Relaxed structures: Ta3WC2N2

Biaxial strain was applied to Ta3WC2N2 in the (100) plane. Positive strain is tensile. Indices refer to the conventional cell of the ordered crystal (Cm). The atoms and the rest of the lattice relaxed, so that the only stress is the imposed one.

Ta3WC2N2 (Cm), -2.4% biaxial strain in the (100) plane, relaxed in PBE (VASP):
{"group": "Cm", "cell": {"a": 12.647, "b": 2.899, "c": 5.025, "beta": 113.29}, "sites": [["C", "2a", 0.0013, 0.5, 0.8311], ["C", "2a", 0.2467, 0, 0.5827], ["N", "2a", 0.0036, 0, 0.3377], ["N", "2a", 0.2483, 0.5, 0.0806], ["Ta", "2a", 0.1245, 0, 0.1243], ["Ta", "2a", 0.3749, 0.5, 0.8741], ["Ta", "2a", 0.3751, 0, 0.3776], ["W", "2a", 0.1256, 0.5, 0.6251]]}

Ta3WC2N2 (Cm), -1.2% biaxial strain in the (100) plane, relaxed in PBE (VASP):
{"group": "Cm", "cell": {"a": 12.625, "b": 2.935, "c": 5.087, "beta": 113.63}, "sites": [["C", "2a", 0.0015, 0.5, 0.8313], ["C", "2a", 0.2466, 0, 0.5828], ["N", "2a", 0.0033, 0, 0.3372], ["N", "2a", 0.2485, 0.5, 0.0808], ["Ta", "2a", 0.1245, 0, 0.1243], ["Ta", "2a", 0.3748, 0.5, 0.8738], ["Ta", "2a", 0.3752, 0, 0.3782], ["W", "2a", 0.1256, 0.5, 0.625]]}

Ta3WC2N2 (Cm), +1.2% biaxial strain in the (100) plane, relaxed in PBE (VASP):
{"group": "Cm", "cell": {"a": 12.592, "b": 3.006, "c": 5.21, "beta": 114.3}, "sites": [["C", "2a", 0.0018, 0.5, 0.8317], ["C", "2a", 0.2463, 0, 0.5828], ["N", "2a", 0.0028, 0, 0.3362], ["N", "2a", 0.249, 0.5, 0.0814], ["Ta", "2a", 0.1245, 0, 0.1241], ["Ta", "2a", 0.3746, 0.5, 0.8731], ["Ta", "2a", 0.3755, 0, 0.3793], ["W", "2a", 0.1256, 0.5, 0.6247]]}

Ta3WC2N2 (Cm), +2.4% biaxial strain in the (100) plane, relaxed in PBE (VASP):
{"group": "Cm", "cell": {"a": 12.58, "b": 3.042, "c": 5.272, "beta": 114.62}, "sites": [["C", "2a", 0.002, 0.5, 0.8318], ["C", "2a", 0.2461, 0, 0.583], ["N", "2a", 0.0025, 0, 0.3357], ["N", "2a", 0.2493, 0.5, 0.0817], ["Ta", "2a", 0.1245, 0, 0.124], ["Ta", "2a", 0.3744, 0.5, 0.8728], ["Ta", "2a", 0.3756, 0, 0.3798], ["W", "2a", 0.1256, 0.5, 0.6245]]}

Ta3WC2N2 (Cm), +2.4% biaxial strain in the (100) plane, other dimensions held, relaxed in PBE (VASP):
{"group": "Cm", "cell": {"a": 12.657, "b": 3.042, "c": 5.272, "beta": 114.48}, "sites": [["C", "2a", 0.002, 0.5, 0.8318], ["C", "2a", 0.2461, 0, 0.5828], ["N", "2a", 0.0027, 0, 0.3359], ["N", "2a", 0.2492, 0.5, 0.0816], ["Ta", "2a", 0.1244, 0, 0.124], ["Ta", "2a", 0.3745, 0.5, 0.8727], ["Ta", "2a", 0.3756, 0, 0.38], ["W", "2a", 0.1256, 0.5, 0.6245]]}
